Relaxed structures: H2O

In H2O, every O atom was replaced by S or Se. Each began in the structure of H2O, and the atoms and the lattice relaxed within its symmetry.

H2S (P42nm), relaxed in r2SCAN+D3(BJ) (VASP):
{"group": "P4_2nm", "cell": {"a": 4.601, "c": 4.038}, "sites": [["H", "4c", 0.152, 0.848, 0.8108], ["S", "2a", 0, 0, 0.0385]]}

H2S (P42nm), relaxed in rev-vdW-DF2 (VASP):
{"group": "P4_2nm", "cell": {"a": 4.581, "c": 4.069}, "sites": [["H", "4c", 0.1542, 0.8458, 0.8105], ["S", "2a", 0, 0, 0.0391]]}

H2S (P42nm), relaxed in LDA (GPAW):
{"group": "P4_2nm", "cell": {"a": 4.289, "c": 3.876}, "sites": [["H", "4c", 0.169, 0.831, 0.8062], ["S", "2a", 0, 0, 0.0476]]}

H2Se (P42nm), relaxed in r2SCAN+D3(BJ) (VASP):
{"group": "P4_2nm", "cell": {"a": 4.846, "c": 4.242}, "sites": [["H", "4c", 0.1564, 0.8436, 0.8065], ["Se", "2a", 0, 0, 0.047]]}

H2Se (P42nm), relaxed in rev-vdW-DF2 (VASP):
{"group": "P4_2nm", "cell": {"a": 4.823, "c": 4.274}, "sites": [["H", "4c", 0.1591, 0.8409, 0.8057], ["Se", "2a", 0, 0, 0.0486]]}

H2Se (P42nm), relaxed in LDA (GPAW):
{"group": "P4_2nm", "cell": {"a": 4.521, "c": 4.07}, "sites": [["H", "4c", 0.174, 0.826, 0.8019], ["Se", "2a", 0, 0, 0.0562]]}
